Trigonal PdHg6 from first principles

PdHg6 was derived from PdAu6 (R-3m) by replacing Au by Hg.

How was it computed?
The geometry is from r2SCAN (VASP, 520 eV cutoff) under symmetry constraints. Values from PBEsol (VASP) and the machine-learned potential PET-OMat-S follow a separate relaxation.

Computing times, on virtual CPUs of a shared Intel Xeon server
Method | k-points | One run
r2SCAN (VASP) | 10×10×10 | 4.4 min on 12 CPUs
PBEsol (VASP) | 10×10×10 | 2.7 min on 6 CPUs
MS-PBEl (VASP) | 10×10×10 | 4.9 min on 8 CPUs
PET-OMat-S | n/a | under 1 s on 1 CPU
One run is the wall time to compute the 7-atom cell from scratch, at fixed geometry with those k-points, plus any analysis of its bands, orbitals and charges, which differs between methods.

An atom moved by 2.6 Å as the cell relaxed, so its bonds may not be those that it was built with. The cell's proportions changed by 80% as it relaxed. The density of states is a broadened average over interpolated bands, and can be 20% or more from the value at the Fermi level itself.

Where are the atoms?
data_PdHg6
_symmetry_space_group_name_H-M 'R-3m'
_symmetry_Int_Tables_number 166
_cell_length_a 4.515
_cell_length_b 4.515
_cell_length_c 34.347
_cell_angle_alpha 90
_cell_angle_beta 90
_cell_angle_gamma 120
loop_
_atom_site_label
_atom_site_fract_x
_atom_site_fract_y
_atom_site_fract_z
Pd1 0 0 0
Hg1 0 0 0.0823
Hg2 0 0 0.3618
Hg3 0 0 0.4585

What does the calculation predict?
Method | Formation energy (eV/atom) | Volume per atom (Å³) | Bulk modulus (GPa) | Density of states at E_F (states/eV per atom)
r2SCAN | 0.048 | 28.87 | n/a | 0.32
PBEsol | 0.055 | 27.10 | n/a | 0.37
PET-OMat-S | 0.035 | 31.14 | 11 | n/a

It has no band gap in r2SCAN, and the states at the Fermi level are mainly Hg p, Hg s and Pd d.

What is known of its stability?
At 0 K, PET-OMat-S finds a vibration that is very soft or unstable. In r2SCAN it is unstable against its elements.